Relaxed structures: TiMoC

One point defect at a time was put into TiMoC: C vacancy (site 2 of 2); Ti vacancy (site 1 of 2). The perfect cell has 24 atoms. Its lattice was held, and the atoms relaxed.

A neutral C vacancy (site 2 of 2) in TiMoC (R3m), 24-atom cell, relaxed in r2SCAN:
{"group": "R3m", "cell": {"a": 5.96, "c": 29.597}, "sites": [["C", "3a", 0, 0, 0.0624], ["C", "9b", 0.0008, 0.5004, 0.3116], ["C", "9b", 0.1672, 0.3345, 0.1475], ["Mo", "3a", 0, 0, 0.1879], ["Mo", "3a", 0, 0, 0.6853], ["Mo", "9b", 0.0025, 0.5012, 0.6869], ["Mo", "9b", 0.1773, 0.3546, 0.5207], ["Ti", "3a", 0, 0, 0.4419], ["Ti", "3a", 0, 0, 0.9396], ["Ti", "9b", 0.1684, 0.3367, 0.2684], ["Ti", "9b", 0.17, 0.3401, 0.7717]]}

A neutral Ti vacancy (site 1 of 2) in TiMoC (R3m), 24-atom cell, relaxed in r2SCAN:
23
Lattice="-2.9802 -5.1619 0 2.9802 -5.1619 0 2.9802 -1.7206 9.8658" pbc="T T T"
Mo 0 -6.749 0.589
Mo 0 -1.747 0.555
Mo -1.548 -4.283 0.664
Mo 1.548 -4.283 0.664
C 2.98 -5.125 1.866
Ti -1.552 -6.019 3.055
Ti 1.552 -6.019 3.055
Ti 0 -3.542 3.134
C 1.511 -9.545 4.333
C 2.98 -6.964 4.29
C 1.469 -4.383 4.333
Mo 1.494 -7.853 5.504
Mo 2.98 -5.202 5.48
Mo 1.486 -2.691 5.504
Mo 0 -5.24 5.63
C 2.98 -8.598 6.777
Ti 1.511 -9.395 8.037
Ti 2.98 -6.856 7.952
Ti 1.469 -4.233 8.037
Ti 0 -6.787 8.082
C 1.501 -7.65 9.232
C 4.46 -7.65 9.232
C 2.98 -10.253 9.308
